Relaxed structures: MgCd3Zn2O6

One point defect at a time was put into MgCd3Zn2O6: O vacancy (site 3 of 6); O interstitial. The perfect cell has 36 atoms. Its lattice was held, and the atoms relaxed.

MgCd3Zn2O6 (P3m1), relaxed in PBE:
{"group": "P3m1", "cell": {"a": 3.444, "c": 16.94}, "sites": [["Cd", "1b", "1/3", "2/3", 0.1697], ["Cd", "1b", "1/3", "2/3", 0.5035], ["Cd", "1c", "2/3", "1/3", 0.9861], ["Mg", "1c", "2/3", "1/3", 0.6732], ["O", "1b", "1/3", "2/3", 0.0391], ["O", "1b", "1/3", "2/3", 0.3716], ["O", "1b", "1/3", "2/3", 0.7044], ["O", "1c", "2/3", "1/3", 0.222], ["O", "1c", "2/3", "1/3", 0.5568], ["O", "1c", "2/3", "1/3", 0.854], ["Zn", "1b", "1/3", "2/3", 0.8208], ["Zn", "1c", "2/3", "1/3", 0.3383]]}

A neutral O vacancy (site 3 of 6) in MgCd3Zn2O6 (P3m1), 36-atom cell, relaxed in PBE:
{"group": "P31m", "cell": {"a": 5.966, "c": 16.94}, "sites": [["Cd", "1a", 0, 0, 0.5241], ["Cd", "1a", 0, 0, 0.83], ["Cd", "2b", "1/3", "2/3", 0.4905], ["Cd", "2b", "1/3", "2/3", 0.8268], ["Cd", "3c", 0, 0.6644, 0.0133], ["Mg", "3c", 0, 0.6735, 0.3309], ["O", "1a", 0, 0, 0.2945], ["O", "1a", 0, 0, 0.96], ["O", "2b", "1/3", "2/3", 0.2991], ["O", "2b", "1/3", "2/3", 0.6258], ["O", "2b", "1/3", "2/3", 0.9574], ["O", "3c", 0, 0.6647, 0.1455], ["O", "3c", 0, 0.6707, 0.773], ["O", "3c", 0, 0.688, 0.4477], ["Zn", "1a", 0, 0, 0.1786], ["Zn", "2b", "1/3", "2/3", 0.1819], ["Zn", "3c", 0, 0.651, 0.6574]]}

A neutral O interstitial in MgCd3Zn2O6 (P3m1), 36-atom cell, relaxed in PBE:
37
Lattice="0 5.9657 0 -5.1665 -2.9829 0 0 0 16.9396" pbc="T T T"
Cd -5.13 -0.965 0.25
Cd -1.678 4.989 0.25
O -4.036 1.647 1.983
O -1.809 -0.967 2.466
O -0.02 1.899 2.466
O -3.077 2.201 2.984
Zn -0.291 3.809 3.089
Zn -3.475 -1.773 3.17
Zn -1.551 0.86 3.17
O -0.045 3.951 5.019
O -3.434 -1.899 5.129
O -1.639 0.958 5.129
Mg -3.433 1.995 5.404
Mg -5.152 -0.974 5.675
Mg -1.698 4.974 5.675
O -3.453 1.984 7.404
O -5.159 -0.968 7.625
O -1.696 4.965 7.625
Cd -1.765 1.028 8.4
Cd -3.437 3.924 8.4
Cd -5.102 1.032 8.466
O -1.721 1.012 10.631
O -3.428 3.969 10.631
O -5.137 1.011 10.68
Zn -5.15 -1 11.156
Zn -1.719 -0.978 11.156
Zn -3.416 2.005 11.235
O -5.146 -1.006 13.116
O -1.722 -0.97 13.116
O -3.412 2.007 13.209
Cd -3.423 -1.943 14.031
Cd -1.672 0.99 14.031
Cd -0.014 3.969 13.954
O -3.413 -1.904 16.236
O -1.633 0.979 16.236
O -0.076 3.933 16.159
Cd -3.445 1.988 16.805
